Monoclinic MnCo2Cr2O8 from first principles

The starting structure is that of Cd2Mn3O8 (C2/m), with the Mn on one of its sites replaced by Cr, and Cd replaced by Co.

VASP relaxed the atoms and the lattice in PBE+U, with PBE PAW potentials (O, Cr_pv, Mn_pv, Co), a 520 eV cutoff, Gaussian smearing of 0.05 eV, U = 3.7 eV on Cr d, U = 3.9 eV on Mn d, U = 3.32 eV on Co d and 5×5×5 k-points along the computed cell's own vectors. r2SCAN was run once at that geometry, with no U, from the same starting spins. Its potential for Cr has the 3p shell in the core. The spins are collinear and spin–orbit coupling is left out, so no moment has an orbital part. An atom's moment is the part within a sphere round it, so the atoms' moments needn't add up to the cell's. In a test, such moments on V to Ni lay typically 0.2 to 0.4 μB from measured ordered moments. In a test, a search of spin orders like the one below ended with antiparallel spins for three in four known antiferromagnets, and with parallel ones for seven in eight ferromagnets.

Computing times, on virtual CPUs of a shared server
Method | k-points | Work | Runs | Total CPU time
PBE+U (VASP) | 5×5×5 | 1 cell of 13 atoms, relaxed | 25 | 16 h
r2SCAN (VASP) | 5×5×5 | 1 cell of 13 atoms, fixed geometry | 1 | 22 min
A total includes any relaxation, mostly from another method's geometry, and further runs for band edges, spin states, other properties or references, whose cells and meshes can differ.

The atoms moved far, or the cell changed much in shape, as it relaxed. So its bonds may not be those of the starting structure. The PBE+U formation energy is against the pure elements, each relaxed by the same method but with no U on Cr, Mn or Co. It includes the fitted corrections of Wang et al. (2021) that the Materials Project uses: −0.687 eV for each O, −1.999 eV for each Cr, −1.668 eV for each Mn and −1.638 eV for each Co. In a test on known compounds, such values lay typically 0.05 eV per atom from measured enthalpies, and over 0.18 in one case of ten. It doesn't show whether the crystal is stable against other compounds.

The crystal is monoclinic (C2/m). Its 13-atom cell in JSON:
{"lattice_angstrom": [[4.7536, -2.9068, 0.3792], [4.7536, 2.9068, 0.3792], [-1.0876, 0.0, 4.9365]], "species": ["O", "O", "O", "O", "O", "O", "O", "O", "Cr", "Cr", "Mn", "Co", "Co"], "fractional": [[0.608, 0.608, 0.3602], [0.392, 0.392, 0.6398], [0.1034, 0.1034, 0.3461], [0.8966, 0.8966, 0.6539], [0.1025, 0.6507, 0.1376], [0.6507, 0.1025, 0.1376], [0.3493, 0.8975, 0.8624], [0.8975, 0.3493, 0.8624], [0.7502, 0.2498, 0.5], [0.2498, 0.7502, 0.5], [0.0, 0.0, 0.0], [0.2917, 0.2917, 0.9104], [0.7083, 0.7083, 0.0896]]}

Spin moments in μB, in the same order of atoms:
PBE+U: −0.34 −0.34 −0.08 −0.08 −0.22 −0.22 −0.22 −0.22 2.81 2.81 3.12 −2.97 −2.97
r2SCAN: −0.33 −0.33 −0.02 −0.02 −0.19 −0.19 −0.19 −0.19 2.67 2.67 2.92 −2.88 −2.88

Property | Method and value
Net spin moment of the 13-atom cell | PBE+U gives 1.00 μB, r2SCAN gives 1.00 μB
Formation energy | PBE+U gives −1.799 eV/atom
Volume | PBE+U gives 10.68 Å³ per atom

In PBE+U the state given has antiparallel spins that don't cancel, and a gap at the computed k-points. Its spins started with sizes of 4 μB on Cr, 5 μB on Mn and 0.6 μB on Co. The crystal was first relaxed from a start with parallel spins, and two other patterns of signs were then tried at that geometry. The lower lay 49 meV per atom of Co, Cr or Mn below the first state, so it was relaxed in its turn and is the one given. The first had parallel spins, with a net moment of 13.00 μB for this cell. An order that wasn't tried may lie lower. The relaxation kept the symmetry of the atoms and their starting spins. Any distortions of under 0.02 Å were then averaged out.